Relaxed structures: Mg2TiGeO6

A uniaxial stress strained Mg2TiGeO6 along [0001]. Positive strain is tensile. Indices refer to the conventional cell of the ordered crystal (R3). The atoms and the rest of the lattice relaxed, so that the only stress is the imposed one.

Mg2TiGeO6 (R3), relaxed in LDA (VASP):
{"group": "R3", "cell": {"a": 4.973, "c": 13.609}, "sites": [["Ge", "3a", 0, 0, 0.1489], ["Mg", "3a", 0, 0, 0.3584], ["Mg", "3a", 0, 0, 0.6454], ["O", "9b", 0.0141, 0.6387, 0.4199], ["O", "9b", 0.0423, 0.3614, 0.9113], ["Ti", "3a", 0, 0, 0.8539]]}

Mg2TiGeO6 (R3), -1% uniaxial strain along [0001], relaxed in LDA (VASP):
{"group": "R3", "cell": {"a": 4.984, "c": 13.473}, "sites": [["Ge", "3a", 0, 0, 0.8514], ["Mg", "3a", 0, 0, 0.3551], ["Mg", "3a", 0, 0, 0.6411], ["O", "9b", 0.014, 0.3048, 0.7552], ["O", "9b", 0.0424, 0.6948, 0.9137], ["Ti", "3a", 0, 0, 0.1455]]}

Mg2TiGeO6 (R3), -0.5% uniaxial strain along [0001], relaxed in LDA (VASP):
{"group": "R3", "cell": {"a": 4.978, "c": 13.541}, "sites": [["Ge", "3a", 0, 0, 0.1488], ["Mg", "3a", 0, 0, 0.3587], ["Mg", "3a", 0, 0, 0.6451], ["O", "9b", 0.0142, 0.6386, 0.4197], ["O", "9b", 0.0424, 0.3616, 0.9113], ["Ti", "3a", 0, 0, 0.8542]]}

Mg2TiGeO6 (R3), +0.5% uniaxial strain along [0001], relaxed in LDA (VASP):
{"group": "R3", "cell": {"a": 4.968, "c": 13.677}, "sites": [["Ge", "3a", 0, 0, 0.1491], ["Mg", "3a", 0, 0, 0.3582], ["Mg", "3a", 0, 0, 0.6456], ["O", "9b", 0.014, 0.6388, 0.42], ["O", "9b", 0.0422, 0.3612, 0.9112], ["Ti", "3a", 0, 0, 0.8536]]}

Mg2TiGeO6 (R3), +1% uniaxial strain along [0001], relaxed in LDA (VASP):
{"group": "R3", "cell": {"a": 4.963, "c": 13.745}, "sites": [["Ge", "3a", 0, 0, 0.8508], ["Mg", "3a", 0, 0, 0.3542], ["Mg", "3a", 0, 0, 0.642], ["O", "9b", 0.0144, 0.3056, 0.7556], ["O", "9b", 0.0417, 0.6945, 0.9132], ["Ti", "3a", 0, 0, 0.1466]]}

Mg2TiGeO6 (R3), +1% uniaxial strain along [0001], other dimensions held, relaxed in LDA (VASP):
{"group": "R3", "cell": {"a": 4.973, "c": 13.745}, "sites": [["Ge", "3a", 0, 0, 0.8508], ["Mg", "3a", 0, 0, 0.3543], ["Mg", "3a", 0, 0, 0.6419], ["O", "9b", 0.0147, 0.3057, 0.7556], ["O", "9b", 0.0419, 0.6947, 0.9131], ["Ti", "3a", 0, 0, 0.1466]]}
